Relaxed structures: CaS2O6

In a sheet of CaS2O6, one Ca atom in 4 was replaced by Na or Sc. All runs used one cell of 36 atoms, in which the atoms and the in-plane lattice relaxed.

A sheet of CaS2O6, relaxed in r2SCAN:
36
Lattice="11.3096 0 0 -5.6548 9.7944 0 0 0 15.8926" pbc="T T F"
O 0.247 1.87 6.521
O 5.902 1.87 6.521
O -1.331 3.748 6.521
O 4.324 3.748 6.521
O 1.084 4.176 6.521
O 6.739 4.176 6.521
O -2.58 6.768 6.521
O 3.075 6.768 6.521
O -4.159 8.645 6.521
O 1.496 8.645 6.521
O -1.743 9.073 6.521
O 3.911 9.073 6.521
S 0 3.265 6.87
S 5.655 3.265 6.87
S -2.827 8.162 6.87
S 2.827 8.162 6.87
Ca 0 0 7.946
Ca 5.655 0 7.946
Ca -2.827 4.897 7.946
Ca 2.827 4.897 7.946
S 0 3.265 9.021
S 5.655 3.265 9.021
S -2.827 8.162 9.021
S 2.827 8.162 9.021
O -0.247 1.87 9.371
O 5.408 1.87 9.371
O 1.331 3.748 9.371
O 6.986 3.748 9.371
O -1.084 4.176 9.371
O 4.571 4.176 9.371
O -3.075 6.768 9.371
O 2.58 6.768 9.371
O -1.496 8.645 9.371
O 4.159 8.645 9.371
O -3.911 9.073 9.371
O 1.743 9.073 9.371

A sheet of CaS2O6, relaxed in PBEsol:
36
Lattice="11.2934 0 0 -5.6467 9.7804 0 0 0 15.8926" pbc="T T F"
O 0.219 1.853 6.515
O 5.865 1.853 6.515
O -1.328 3.774 6.515
O 4.319 3.774 6.515
O 1.109 4.153 6.515
O 6.756 4.153 6.515
O -2.605 6.743 6.515
O 3.042 6.743 6.515
O -4.151 8.664 6.515
O 1.495 8.664 6.515
O -1.714 9.043 6.515
O 3.933 9.043 6.515
S 0 3.26 6.868
S 5.647 3.26 6.868
S -2.823 8.15 6.868
S 2.823 8.15 6.868
Ca 0 0 7.946
Ca 5.647 0 7.946
Ca -2.823 4.89 7.946
Ca 2.823 4.89 7.946
S 0 3.26 9.023
S 5.647 3.26 9.023
S -2.823 8.15 9.023
S 2.823 8.15 9.023
O -0.219 1.853 9.376
O 5.428 1.853 9.376
O 1.328 3.774 9.376
O 6.975 3.774 9.376
O -1.109 4.153 9.376
O 4.537 4.153 9.376
O -3.042 6.743 9.376
O 2.605 6.743 9.376
O -1.495 8.664 9.376
O 4.151 8.664 9.376
O -3.933 9.043 9.376
O 1.714 9.043 9.376

A sheet of CaS2O6, relaxed in r2SCAN+D3(BJ):
36
Lattice="11.2443 0 0 -5.6222 9.7379 0 0 0 15.8926" pbc="T T F"
O 0.286 1.859 6.523
O 5.909 1.859 6.523
O -1.344 3.691 6.523
O 4.278 3.691 6.523
O 1.058 4.187 6.523
O 6.68 4.187 6.523
O -2.525 6.728 6.523
O 3.098 6.728 6.523
O -4.155 8.56 6.523
O 1.467 8.56 6.523
O -1.753 9.056 6.523
O 3.869 9.056 6.523
S 0 3.246 6.871
S 5.622 3.246 6.871
S -2.811 8.115 6.871
S 2.811 8.115 6.871
Ca 0 0 7.946
Ca 5.622 0 7.946
Ca -2.811 4.869 7.946
Ca 2.811 4.869 7.946
S 0 3.246 9.02
S 5.622 3.246 9.02
S -2.811 8.115 9.02
S 2.811 8.115 9.02
O -0.286 1.859 9.369
O 5.336 1.859 9.369
O 1.344 3.691 9.369
O 6.966 3.691 9.369
O -1.058 4.187 9.369
O 4.564 4.187 9.369
O -3.098 6.728 9.369
O 2.525 6.728 9.369
O -1.467 8.56 9.369
O 4.155 8.56 9.369
O -3.869 9.056 9.369
O 1.753 9.056 9.369

A sheet of CaS2O6, relaxed in HSE06:
36
Lattice="11.3638 0 0 -5.6819 9.8414 0 0 0 15.8926" pbc="T T F"
O 0.228 1.89 6.531
O 5.91 1.89 6.531
O -1.319 3.779 6.531
O 4.363 3.779 6.531
O 1.091 4.173 6.531
O 6.773 4.173 6.531
O -2.613 6.81 6.531
O 3.069 6.81 6.531
O -4.16 8.699 6.531
O 1.522 8.699 6.531
O -1.75 9.094 6.531
O 3.932 9.094 6.531
S 0 3.28 6.878
S 5.682 3.28 6.878
S -2.841 8.201 6.878
S 2.841 8.201 6.878
Ca 0 0 7.946
Ca 5.682 0 7.946
Ca -2.841 4.921 7.946
Ca 2.841 4.921 7.946
S 0 3.28 9.014
S 5.682 3.28 9.014
S -2.841 8.201 9.014
S 2.841 8.201 9.014
O -0.228 1.89 9.361
O 5.454 1.89 9.361
O 1.319 3.779 9.361
O 7 3.779 9.361
O -1.091 4.173 9.361
O 4.591 4.173 9.361
O -3.069 6.81 9.361
O 2.613 6.81 9.361
O -1.522 8.699 9.361
O 4.16 8.699 9.361
O -3.932 9.094 9.361
O 1.75 9.094 9.361

A sheet of CaS2O6, relaxed in HISS:
36
Lattice="11.3582 0 0 -5.6791 9.8365 0 0 0 15.8926" pbc="T T F"
O 0.221 1.897 6.548
O 5.9 1.897 6.548
O -1.308 3.778 6.548
O 4.372 3.778 6.548
O 1.086 4.161 6.548
O 6.765 4.161 6.548
O -2.618 6.815 6.548
O 3.061 6.815 6.548
O -4.147 8.697 6.548
O 1.532 8.697 6.548
O -1.753 9.08 6.548
O 3.926 9.08 6.548
S 0 3.279 6.889
S 5.679 3.279 6.889
S -2.84 8.197 6.889
S 2.84 8.197 6.889
Ca 0 0 7.946
Ca 5.679 0 7.946
Ca -2.84 4.918 7.946
Ca 2.84 4.918 7.946
S 0 3.279 9.002
S 5.679 3.279 9.002
S -2.84 8.197 9.002
S 2.84 8.197 9.002
O -0.221 1.897 9.344
O 5.458 1.897 9.344
O 1.308 3.778 9.344
O 6.987 3.778 9.344
O -1.086 4.161 9.344
O 4.593 4.161 9.344
O -3.061 6.815 9.344
O 2.618 6.815 9.344
O -1.532 8.697 9.344
O 4.147 8.697 9.344
O -3.926 9.08 9.344
O 1.753 9.08 9.344

Na substituting for Ca in a sheet of CaS2O6, 1 in 4, spin-polarized, relaxed in r2SCAN:
36
Lattice="11.2938 0 0 -5.6469 9.7807 0 0 0 15.8926" pbc="T T F"
O 0.325 1.895 6.473
O 5.894 1.866 6.52
O -1.357 3.697 6.53
O 4.316 3.743 6.52
O 6.731 4.172 6.52
O 1.03 4.256 6.549
O -2.476 6.761 6.549
O 3.124 6.757 6.53
O 1.446 8.545 6.549
O -4.168 8.552 6.473
O -1.767 9.107 6.53
O 3.843 9.114 6.473
S 0.002 3.254 6.834
S -2.83 8.152 6.834
S 2.828 8.156 6.834
S 5.647 3.26 6.869
Na 0 0 7.946
Ca -2.823 4.891 7.946
Ca 2.823 4.891 7.946
Ca 0 9.78 7.946
S 5.647 3.26 9.022
S -0.002 3.254 9.057
S -2.828 8.156 9.057
S 2.83 8.152 9.057
O -1.03 4.256 9.343
O 2.476 6.761 9.343
O -1.446 8.545 9.343
O -0.325 1.895 9.419
O 5.399 1.866 9.372
O 1.357 3.697 9.361
O 6.978 3.743 9.372
O 4.563 4.172 9.372
O -3.124 6.757 9.361
O 4.168 8.552 9.419
O -3.843 9.114 9.419
O 1.767 9.107 9.361

Na substituting for Ca in a sheet of CaS2O6, 1 in 4, spin-polarized, relaxed in PBEsol:
36
Lattice="11.3093 0 0 -5.6547 9.7942 0 0 0 15.8926" pbc="T T F"
O 0.298 1.904 6.463
O 5.866 1.856 6.514
O -1.354 3.749 6.526
O 4.329 3.786 6.514
O 6.768 4.152 6.514
O 1.057 4.262 6.546
O -2.492 6.748 6.546
O 3.085 6.747 6.526
O -4.154 8.584 6.463
O 1.435 8.578 6.546
O -1.731 9.092 6.526
O 3.856 9.1 6.463
S 0.003 3.275 6.833
S -2.82 8.154 6.833
S 2.817 8.159 6.833
S 5.655 3.265 6.867
Na 0 0 7.946
Ca 5.655 0.001 7.946
Ca 2.828 4.897 7.946
Ca 8.481 4.897 7.946
S 5.655 3.265 9.024
S -0.003 3.275 9.059
S -2.817 8.159 9.059
S 2.82 8.154 9.059
O -1.057 4.262 9.345
O 2.492 6.748 9.345
O -1.435 8.578 9.345
O -0.298 1.904 9.429
O 5.443 1.856 9.377
O 1.354 3.749 9.366
O 6.98 3.786 9.377
O 4.541 4.152 9.377
O -3.085 6.747 9.366
O 4.154 8.584 9.429
O -3.856 9.1 9.429
O 1.731 9.092 9.366

Na substituting for Ca in a sheet of CaS2O6, 1 in 4, spin-polarized, relaxed in r2SCAN+D3(BJ):
36
Lattice="11.2047 0 0 -5.6024 9.7036 0 0 0 15.8926" pbc="T T F"
O 5.896 1.849 6.522
O 0.365 1.871 6.474
O -1.37 3.621 6.533
O 4.256 3.673 6.522
O 6.655 4.181 6.522
O 3.151 6.707 6.533
O -4.165 8.452 6.474
O -1.782 9.079 6.533
O 3.799 9.084 6.474
O 0.999 4.252 6.553
O -2.42 6.713 6.553
O 1.421 8.442 6.553
S 0.002 3.218 6.836
S -2.816 8.093 6.836
S 2.814 8.096 6.836
S 5.602 3.235 6.871
Na 0 0 7.946
Ca -2.798 4.854 7.946
Ca 2.798 4.854 7.946
Ca 0 9.699 7.946
S 5.602 3.235 9.021
S -0.002 3.218 9.055
S -2.814 8.096 9.055
S 2.816 8.093 9.055
O -0.999 4.252 9.339
O 2.42 6.713 9.339
O -1.421 8.442 9.339
O 5.309 1.849 9.37
O -0.365 1.871 9.417
O 1.37 3.621 9.358
O 6.949 3.673 9.37
O 4.549 4.181 9.37
O -3.151 6.707 9.358
O 4.165 8.452 9.417
O -3.799 9.084 9.417
O 1.782 9.079 9.358

Sc substituting for Ca in a sheet of CaS2O6, 1 in 4, spin-polarized, relaxed in r2SCAN:
36
Lattice="11.2484 0 0 -5.6242 9.7414 0 0 0 15.8926" pbc="T T F"
O 0.131 1.762 6.527
O 5.835 1.848 6.515
O -1.296 3.757 6.517
O 4.307 3.764 6.515
O 1.141 4 6.506
O 6.73 4.129 6.515
O 3.019 6.74 6.517
O -2.731 6.753 6.506
O -4.164 8.747 6.527
O 1.589 8.73 6.506
O -1.723 8.986 6.517
O 4.033 8.974 6.527
S -0.006 3.177 6.869
S 5.624 3.247 6.867
S 2.876 8.148 6.869
S -2.87 8.158 6.869
Sc 0 0 7.946
Ca -2.811 4.871 7.946
Ca 2.811 4.871 7.946
Ca 0 9.74 7.946
S 0.006 3.177 9.023
S 5.624 3.247 9.025
S -2.876 8.148 9.023
S 2.87 8.158 9.023
O -0.131 1.762 9.364
O 5.413 1.848 9.377
O 1.296 3.757 9.375
O 6.941 3.764 9.377
O -1.141 4 9.386
O 4.518 4.129 9.377
O -3.019 6.74 9.375
O 2.731 6.753 9.386
O -1.589 8.73 9.386
O 4.164 8.747 9.364
O -4.033 8.974 9.364
O 1.723 8.986 9.375

Sc substituting for Ca in a sheet of CaS2O6, 1 in 4, spin-polarized, relaxed in PBEsol:
36
Lattice="11.2081 0 0 -5.6041 9.7065 0 0 0 15.8926" pbc="T T F"
O 0.08 1.722 6.521
O 5.765 1.823 6.507
O -1.281 3.779 6.51
O 4.3 3.802 6.507
O 1.177 3.934 6.5
O 6.747 4.082 6.507
O -2.786 6.72 6.5
O 2.972 6.708 6.51
O -4.153 8.776 6.521
O 1.609 8.759 6.5
O -1.691 8.926 6.51
O 4.073 8.915 6.521
S -0.006 3.15 6.867
S 5.604 3.236 6.864
S -2.873 8.136 6.867
S 2.879 8.126 6.867
Sc 0 0 7.946
Ca -2.801 4.854 7.946
Ca 2.801 4.854 7.946
Ca 0 9.705 7.946
S 0.006 3.15 9.025
S 5.604 3.236 9.028
S -2.879 8.126 9.025
S 2.873 8.136 9.025
O -0.08 1.722 9.37
O 5.443 1.823 9.385
O 1.281 3.779 9.382
O 6.908 3.802 9.385
O -1.177 3.934 9.391
O 4.461 4.082 9.385
O -2.972 6.708 9.382
O 2.786 6.72 9.391
O -1.609 8.759 9.391
O 4.153 8.776 9.37
O -4.073 8.915 9.37
O 1.691 8.926 9.382

Sc substituting for Ca in a sheet of CaS2O6, 1 in 4, spin-polarized, relaxed in r2SCAN+D3(BJ):
36
Lattice="11.1698 0 0 -5.5849 9.6733 0 0 0 15.8926" pbc="T T F"
O 0.192 1.746 6.525
O 5.869 1.838 6.52
O -1.324 3.672 6.521
O 4.243 3.672 6.52
O 1.099 4.029 6.509
O 6.644 4.163 6.52
O -2.645 6.707 6.509
O 3.066 6.691 6.521
O -4.169 8.634 6.525
O 1.546 8.61 6.509
O -1.743 8.983 6.521
O 3.976 8.967 6.525
S -0.008 3.152 6.87
S 5.585 3.224 6.87
S -2.851 8.104 6.87
S 2.859 8.091 6.87
Sc 0 0 7.946
Ca 5.585 -0.001 7.946
Ca -2.792 4.837 7.946
Ca 2.792 4.837 7.946
S 0.008 3.152 9.022
S 5.585 3.224 9.022
S -2.859 8.091 9.022
S 2.851 8.104 9.022
O -0.192 1.746 9.367
O 5.301 1.838 9.372
O 1.324 3.672 9.37
O 6.927 3.672 9.372
O -1.099 4.029 9.383
O 4.526 4.163 9.372
O -3.066 6.691 9.37
O 2.645 6.707 9.383
O -1.546 8.61 9.383
O 4.169 8.634 9.367
O -3.976 8.967 9.367
O 1.743 8.983 9.37

Sc substituting for Ca in a sheet of CaS2O6, 1 in 4, spin-polarized, relaxed in HSE06:
36
Lattice="11.3035 0 0 -5.6517 9.7891 0 0 0 15.8926" pbc="T T F"
O 0.129 1.791 6.536
O 5.845 1.868 6.526
O -1.287 3.78 6.528
O 4.347 3.793 6.526
O 1.138 4.018 6.519
O 6.763 4.128 6.526
O -2.741 6.794 6.519
O 3.022 6.784 6.528
O -4.165 8.781 6.536
O 1.603 8.766 6.519
O -1.734 9.014 6.528
O 4.036 9.005 6.536
S -0.005 3.198 6.877
S 5.652 3.263 6.875
S -2.88 8.194 6.877
S 2.884 8.186 6.877
Sc 0 0 7.946
Ca -2.823 4.896 7.946
Ca 2.823 4.896 7.946
Ca 0 9.786 7.946
S 0.005 3.198 9.015
S 5.652 3.263 9.017
S -2.884 8.186 9.015
S 2.88 8.194 9.015
O -0.129 1.791 9.356
O 5.458 1.868 9.366
O 1.287 3.78 9.363
O 6.956 3.793 9.366
O -1.138 4.018 9.372
O 4.541 4.128 9.366
O -3.022 6.784 9.363
O 2.741 6.794 9.372
O -1.603 8.766 9.372
O 4.165 8.781 9.356
O -4.036 9.005 9.356
O 1.734 9.014 9.363

Sc substituting for Ca in a sheet of CaS2O6, 1 in 4, spin-polarized, relaxed in HISS:
36
Lattice="11.312 0 0 -5.656 9.7964 0 0 0 15.8926" pbc="T T F"
O 5.83 1.878 6.543
O -1.267 3.807 6.544
O 4.368 3.809 6.543
O 1.144 4.004 6.536
O 6.77 4.109 6.543
O -2.761 6.803 6.536
O 2.993 6.796 6.544
O 1.616 8.786 6.536
O -1.726 8.991 6.544
O 0.109 1.81 6.554
O -4.143 8.798 6.554
O 4.034 8.986 6.554
S -0.003 3.208 6.888
S 5.656 3.265 6.886
S -2.876 8.195 6.888
S 2.879 8.189 6.888
Sc 0 0 7.946
Ca -2.826 4.9 7.946
Ca 2.826 4.9 7.946
Ca 0 9.794 7.946
S 0.003 3.208 9.004
S 5.656 3.265 9.005
S -2.879 8.189 9.004
S 2.876 8.195 9.004
O -0.109 1.81 9.338
O 5.482 1.878 9.349
O 1.267 3.807 9.347
O 6.944 3.809 9.349
O 4.542 4.109 9.349
O -2.993 6.796 9.347
O 4.143 8.798 9.338
O -4.034 8.986 9.338
O 1.726 8.991 9.347
O -1.144 4.004 9.355
O 2.761 6.803 9.355
O -1.616 8.786 9.355
